Relaxed structures: Bi2O2Te

The amount of Mg in Bi2O2Te was varied, by putting it in place of one Bi atom in cells of 45, 25 and 10 atoms. In each cell the atoms and the lattice relaxed.

Mg substituting for Bi in Bi2O2Te (I4/mmm), 5.56% Mg, relaxed in r2SCAN (our DFT code):
{"group": "I4mm", "cell": {"a": 11.901, "c": 12.917}, "sites": [["Bi", "2a", 0, 0, 0.9797], ["Bi", "8c", 0.1653, 0.1653, 0.1779], ["Bi", "8c", 0.1666, 0.1666, 0.4894], ["Bi", "8d", 0, 0.3267, 0.68], ["Bi", "8d", 0, 0.3361, 0.9909], ["Mg", "2a", 0, 0, 0.6319], ["O", "4b", 0, 0.5, 0.0859], ["O", "8d", 0, 0.1643, 0.5834], ["O", "8d", 0, 0.1675, 0.0843], ["O", "16e", 0.1663, 0.3325, 0.5849], ["Te", "2a", 0, 0, 0.333], ["Te", "8c", 0.1648, 0.1648, 0.8359], ["Te", "8d", 0, 0.3342, 0.3342]]}

Mg substituting for Bi in Bi2O2Te (I4/mmm), 5.56% Mg, relaxed in PBEsol (our DFT code):
{"group": "I4mm", "cell": {"a": 11.834, "c": 12.753}, "sites": [["Bi", "2a", 0, 0, 0.9818], ["Bi", "8c", 0.1662, 0.1662, 0.4879], ["Bi", "8c", 0.1662, 0.1662, 0.1804], ["Bi", "8d", 0, 0.328, 0.6815], ["Bi", "8d", 0, 0.335, 0.9887], ["Mg", "2a", 0, 0, 0.6359], ["O", "4b", 0, 0.5, 0.0856], ["O", "8d", 0, 0.1642, 0.5836], ["O", "8d", 0, 0.1669, 0.0843], ["O", "16e", 0.1665, 0.3327, 0.5847], ["Te", "2a", 0, 0, 0.3333], ["Te", "8c", 0.165, 0.165, 0.835], ["Te", "8d", 0, 0.3345, 0.3336]]}

Mg substituting for Bi in Bi2O2Te (I4/mmm), 5.56% Mg, relaxed in r2SCAN+rVV10 (our DFT code):
{"group": "I4mm", "cell": {"a": 11.857, "c": 12.806}, "sites": [["Bi", "2a", 0, 0, 0.9806], ["Bi", "8c", 0.1657, 0.1657, 0.1789], ["Bi", "8c", 0.1662, 0.1662, 0.4892], ["Bi", "8d", 0, 0.3272, 0.681], ["Bi", "8d", 0, 0.3359, 0.9901], ["Mg", "2a", 0, 0, 0.6354], ["O", "4b", 0, 0.5, 0.0855], ["O", "8d", 0, 0.1641, 0.5839], ["O", "8d", 0, 0.1673, 0.0842], ["O", "16e", 0.1664, 0.3326, 0.5847], ["Te", "2a", 0, 0, 0.3326], ["Te", "8c", 0.1646, 0.1646, 0.8345], ["Te", "8d", 0, 0.334, 0.3339]]}

Mg substituting for Bi in Bi2O2Te (I4/mmm), 5.56% Mg, relaxed in HSE06 (our DFT code):
{"group": "I4mm", "cell": {"a": 11.84, "c": 12.889}, "sites": [["Bi", "2a", 0, 0, 0.9795], ["Bi", "8c", 0.1653, 0.1653, 0.1778], ["Bi", "8c", 0.1666, 0.1666, 0.4894], ["Bi", "8d", 0, 0.3267, 0.6799], ["Bi", "8d", 0, 0.3361, 0.9911], ["Mg", "2a", 0, 0, 0.6318], ["O", "4b", 0, 0.5, 0.0858], ["O", "8d", 0, 0.1647, 0.583], ["O", "8d", 0, 0.1676, 0.0847], ["O", "16e", 0.1663, 0.3324, 0.5848], ["Te", "2a", 0, 0, 0.333], ["Te", "8c", 0.1649, 0.1649, 0.8361], ["Te", "8d", 0, 0.3342, 0.3343]]}

Mg substituting for Bi in Bi2O2Te (I4/mmm), 10% Mg, relaxed in r2SCAN (our DFT code):
{"group": "I4", "cell": {"a": 8.829, "c": 13.01}, "sites": [["Bi", "2a", 0, 0, 0.4552], ["Bi", "8c", 0.0996, 0.3003, 0.958], ["Bi", "8c", 0.1085, 0.3013, 0.6458], ["Mg", "2a", 0, 0, 0.1015], ["O", "4b", 0, 0.5, 0.0524], ["O", "8c", 0.0983, 0.8026, 0.0515], ["O", "8c", 0.1002, 0.7993, 0.5524], ["Te", "2a", 0, 0, 0.8034], ["Te", "8c", 0.099, 0.296, 0.3012]]}

Mg substituting for Bi in Bi2O2Te (I4/mmm), 10% Mg, relaxed in PBEsol (our DFT code):
{"group": "I4", "cell": {"a": 8.78, "c": 12.837}, "sites": [["Bi", "2a", 0, 0, 0.4534], ["Bi", "8c", 0.099, 0.2996, 0.9563], ["Bi", "8c", 0.1067, 0.3013, 0.6475], ["Mg", "2a", 0, 0, 0.1055], ["O", "4b", 0, 0.5, 0.0524], ["O", "8c", 0.0985, 0.803, 0.0517], ["O", "8c", 0.0998, 0.7992, 0.5522], ["Te", "2a", 0, 0, 0.8027], ["Te", "8c", 0.099, 0.2958, 0.3006]]}

Mg substituting for Bi in Bi2O2Te (I4/mmm), 10% Mg, relaxed in r2SCAN+rVV10 (our DFT code):
{"group": "I4", "cell": {"a": 8.797, "c": 12.898}, "sites": [["Bi", "2a", 0, 0, 0.4542], ["Bi", "8c", 0.0991, 0.2999, 0.9576], ["Bi", "8c", 0.1077, 0.3015, 0.6467], ["Mg", "2a", 0, 0, 0.1043], ["O", "4b", 0, 0.5, 0.052], ["O", "8c", 0.0987, 0.803, 0.0516], ["O", "8c", 0.1005, 0.7992, 0.5523], ["Te", "2a", 0, 0, 0.8031], ["Te", "8c", 0.0989, 0.2951, 0.3004]]}

Mg substituting for Bi in Bi2O2Te (I4/mmm), 25% Mg, relaxed in r2SCAN (our DFT code):
10
Lattice="-3.8864 3.8864 0 -3.8877 -3.8877 0 1.9438 1.9438 6.6951" pbc="T T T"
Te 0 0 0.035
Bi -1.944 -1.944 2.176
Bi -1.943 1.943 2.215
O -1.926 -0.001 3.408
O 0.001 1.926 3.408
O -3.888 1.96 3.408
O -1.96 3.888 3.408
Mg 0 0 4.095
Bi -3.887 -0.001 4.629
Te -1.943 1.943 6.692

Mg substituting for Bi in Bi2O2Te (I4/mmm), 25% Mg, relaxed in PBEsol (our DFT code):
10
Lattice="-3.8656 3.8656 0 -3.8668 -3.8668 0 1.9334 1.9334 6.597" pbc="T T T"
Te 0 0 0.029
Bi -1.933 -1.933 2.117
Bi -1.933 1.933 2.153
O -1.915 -0.002 3.36
O 0.002 1.915 3.36
O -3.867 1.951 3.36
O -1.951 3.867 3.36
Mg 0 0 4.072
Bi -3.866 -0.001 4.58
Te -1.933 1.933 6.593

Mg substituting for Bi in Bi2O2Te (I4/mmm), 25% Mg, relaxed in LDA (VASP):
10
Lattice="-3.8372 3.8372 0 -3.838 -3.838 0 1.919 1.919 6.5331" pbc="T T T"
Te 0 0 0.023
Bi -1.919 -1.919 2.091
Bi -1.919 1.919 2.128
O -1.898 -0.002 3.331
O -3.839 1.939 3.331
O 0.002 1.898 3.331
O -1.939 3.839 3.331
Mg 0 0 4.022
Bi -3.838 0 4.55
Te -1.919 1.919 6.528

Mg substituting for Bi in Bi2O2Te (I4/mmm), 25% Mg, relaxed in SCAN+rVV10 (VASP):
10
Lattice="-3.8703 3.8703 0 -3.8716 -3.8716 0 1.9358 1.9358 6.6311" pbc="T T T"
Te -3.871 -0.001 0
Te 0 0 0.029
Bi -1.936 -1.936 2.131
Bi -1.935 1.935 2.175
O -1.914 -0.002 3.382
O 0.002 1.914 3.382
O -3.872 1.956 3.382
O -1.956 3.872 3.382
Mg 0 0 4.056
Bi -3.871 -0.001 4.607

Mg substituting for Bi in Bi2O2Te (I4/mmm), 25% Mg, relaxed in r2SCAN+rVV10 (our DFT code):
10
Lattice="-3.8709 3.8709 0 -3.8715 -3.8715 0 1.9358 1.9358 6.6302" pbc="T T T"
Te 0 0 0.016
Bi -1.936 -1.936 2.148
Bi -1.935 1.935 2.184
O -1.917 -0.001 3.376
O 0.001 1.917 3.376
O -3.872 1.954 3.376
O -1.954 3.872 3.376
Mg 0 0 4.085
Bi -3.871 0 4.596
Te -1.935 1.935 6.618
